Relaxed structures: La2ZnN2

In La2ZnN2, one N atom in 10 was replaced by C, O or P. All runs used one cell of 25 atoms, in which the atoms and the lattice relaxed.

C substituting for N in La2ZnN2 (I4/mmm), 1 in 10, relaxed in r2SCAN:
{"group": "I4", "cell": {"a": 8.486, "c": 12.725}, "sites": [["C", "2a", 0, 0, 0.2539], ["La", "2a", 0, 0, 0.0543], ["La", "2a", 0, 0, 0.745], ["La", "8c", 0.1014, 0.6949, 0.2483], ["La", "8c", 0.1019, 0.6972, 0.5515], ["N", "2a", 0, 0, 0.5525], ["N", "8c", 0.104, 0.6925, 0.0585], ["N", "8c", 0.1041, 0.6967, 0.7398], ["Zn", "2a", 0, 0, 0.4027], ["Zn", "8c", 0.0895, 0.7318, 0.8998]]}

C substituting for N in La2ZnN2 (I4/mmm), 1 in 10, relaxed in PBEsol:
{"group": "I4", "cell": {"a": 8.411, "c": 12.484}, "sites": [["C", "2a", 0, 0, 0.246], ["La", "2a", 0, 0, 0.0507], ["La", "2a", 0, 0, 0.7488], ["La", "8c", 0.1006, 0.6974, 0.2487], ["La", "8c", 0.1014, 0.6999, 0.5515], ["N", "2a", 0, 0, 0.5573], ["N", "8c", 0.1019, 0.6968, 0.057], ["N", "8c", 0.1024, 0.7011, 0.7421], ["Zn", "2a", 0, 0, 0.4013], ["Zn", "8c", 0.0973, 0.7042, 0.8998]]}

O substituting for N in La2ZnN2 (I4/mmm), 1 in 10, relaxed in r2SCAN:
{"group": "I4", "cell": {"a": 8.365, "c": 12.911}, "sites": [["La", "2a", 0, 0, 0.0351], ["La", "2a", 0, 0, 0.7561], ["La", "8c", 0.1011, 0.7033, 0.5541], ["La", "8c", 0.1012, 0.7055, 0.2463], ["N", "2a", 0, 0, 0.5793], ["N", "8c", 0.0975, 0.7, 0.7463], ["N", "8c", 0.0987, 0.705, 0.0541], ["O", "2a", 0, 0, 0.2095], ["Zn", "2a", 0, 0, 0.4159], ["Zn", "8c", 0.1028, 0.6663, 0.9002]]}

O substituting for N in La2ZnN2 (I4/mmm), 1 in 10, relaxed in PBEsol:
{"group": "I4", "cell": {"a": 8.292, "c": 12.714}, "sites": [["La", "2a", 0, 0, 0.0354], ["La", "2a", 0, 0, 0.7571], ["La", "8c", 0.0996, 0.703, 0.5538], ["La", "8c", 0.1002, 0.705, 0.2464], ["N", "2a", 0, 0, 0.5781], ["N", "8c", 0.0968, 0.6981, 0.7456], ["N", "8c", 0.0984, 0.7031, 0.0549], ["O", "2a", 0, 0, 0.2122], ["Zn", "2a", 0, 0, 0.4143], ["Zn", "8c", 0.1039, 0.6767, 0.9001]]}

P substituting for N in La2ZnN2 (I4/mmm), 1 in 10, relaxed in r2SCAN:
{"group": "I4", "cell": {"a": 8.555, "c": 12.897}, "sites": [["La", "2a", 0, 0, 0.0378], ["La", "2a", 0, 0, 0.7486], ["La", "8c", 0.1054, 0.6965, 0.5527], ["La", "8c", 0.1076, 0.6841, 0.2468], ["N", "2a", 0, 0, 0.5645], ["N", "8c", 0.1034, 0.6933, 0.0555], ["N", "8c", 0.1043, 0.6993, 0.7414], ["P", "2a", 0, 0, 0.249], ["Zn", "2a", 0, 0, 0.4183], ["Zn", "8c", 0.0997, 0.7036, 0.8991]]}

P substituting for N in La2ZnN2 (I4/mmm), 1 in 10, relaxed in PBEsol:
{"group": "I4", "cell": {"a": 8.466, "c": 12.727}, "sites": [["La", "2a", 0, 0, 0.0358], ["La", "2a", 0, 0, 0.7497], ["La", "8c", 0.1052, 0.6976, 0.553], ["La", "8c", 0.107, 0.6849, 0.2468], ["N", "2a", 0, 0, 0.5663], ["N", "8c", 0.1023, 0.6955, 0.0549], ["N", "8c", 0.1045, 0.701, 0.7424], ["P", "2a", 0, 0, 0.2456], ["Zn", "2a", 0, 0, 0.4175], ["Zn", "8c", 0.1028, 0.6954, 0.8991]]}
